Relaxed structures: InGaF6

In InGaF6, every In atom was replaced by Sc, Y or Tl. Each began in the structure of InGaF6, and the atoms and the lattice relaxed within its symmetry.

InGaF6 (R-3), relaxed in LDA (GPAW):
{"group": "R-3", "cell": {"a": 4.917, "c": 13.805}, "sites": [["F", "18f", 0.0034, 0.6872, 0.5801], ["Ga", "3b", 0, 0, 0.5], ["In", "3a", 0, 0, 0]]}

ScGaF6 (R-3), relaxed in r2SCAN (our DFT code):
{"group": "R-3", "cell": {"a": 5.229, "c": 13.553}, "sites": [["F", "18f", 0.0123, 0.6027, 0.2472], ["Ga", "3b", 0, 0, 0.5], ["Sc", "3a", 0, 0, 0]]}

ScGaF6 (R-3), relaxed in PBEsol (our DFT code):
{"group": "R-3", "cell": {"a": 5.375, "c": 13.504}, "sites": [["F", "18f", 0.0105, 0.4374, 0.2476], ["Ga", "3b", 0, 0, 0.5], ["Sc", "3a", 0, 0, 0]]}

ScGaF6 (R-3), relaxed in LDA (GPAW):
{"group": "R-3", "cell": {"a": 4.983, "c": 13.575}, "sites": [["F", "18f", 0.0092, 0.3735, 0.2481], ["Ga", "3b", 0, 0, 0.5], ["Sc", "3a", 0, 0, 0]]}

YGaF6 (R-3), relaxed in PBEsol (our DFT code):
{"group": "R-3", "cell": {"a": 5.642, "c": 14.042}, "sites": [["F", "18f", 0.0228, 0.5651, 0.2446], ["Ga", "3b", 0, 0, 0.5], ["Y", "3a", 0, 0, 0]]}

YGaF6 (R-3), relaxed in LDA (GPAW):
{"group": "R-3", "cell": {"a": 5.061, "c": 14.234}, "sites": [["F", "18f", 0.0087, 0.7006, 0.5783], ["Ga", "3b", 0, 0, 0.5], ["Y", "3a", 0, 0, 0]]}

TlGaF6 (R-3), relaxed in LDA (GPAW):
{"group": "R-3", "cell": {"a": 4.946, "c": 14.072}, "sites": [["F", "18f", 0.0133, 0.6529, 0.0883], ["Ga", "3b", 0, 0, 0.5], ["Tl", "3a", 0, 0, 0]]}

YGaF6 (R-3), held on the lattice of InGaF6, relaxed in r2SCAN (our DFT code):
{"group": "R-3", "cell": {"a": 5.102, "c": 13.817}, "sites": [["F", "18f", 0.0014, 0.3018, 0.4218], ["Ga", "3b", 0, 0, 0.5], ["Y", "3a", 0, 0, 0]]}

YGaF6 (R-3), held on the lattice of InGaF6, relaxed in PBEsol (our DFT code):
{"group": "R-3", "cell": {"a": 5.173, "c": 13.781}, "sites": [["F", "18f", 0.0097, 0.3034, 0.5785], ["Ga", "3b", 0, 0, 0.5], ["Y", "3a", 0, 0, 0]]}

YGaF6 (R-3), held on the lattice of InGaF6, relaxed in LDA (GPAW):
{"group": "R-3", "cell": {"a": 4.917, "c": 13.805}, "sites": [["F", "18f", 0.0108, 0.648, 0.0875], ["Ga", "3b", 0, 0, 0.5], ["Y", "3a", 0, 0, 0]]}
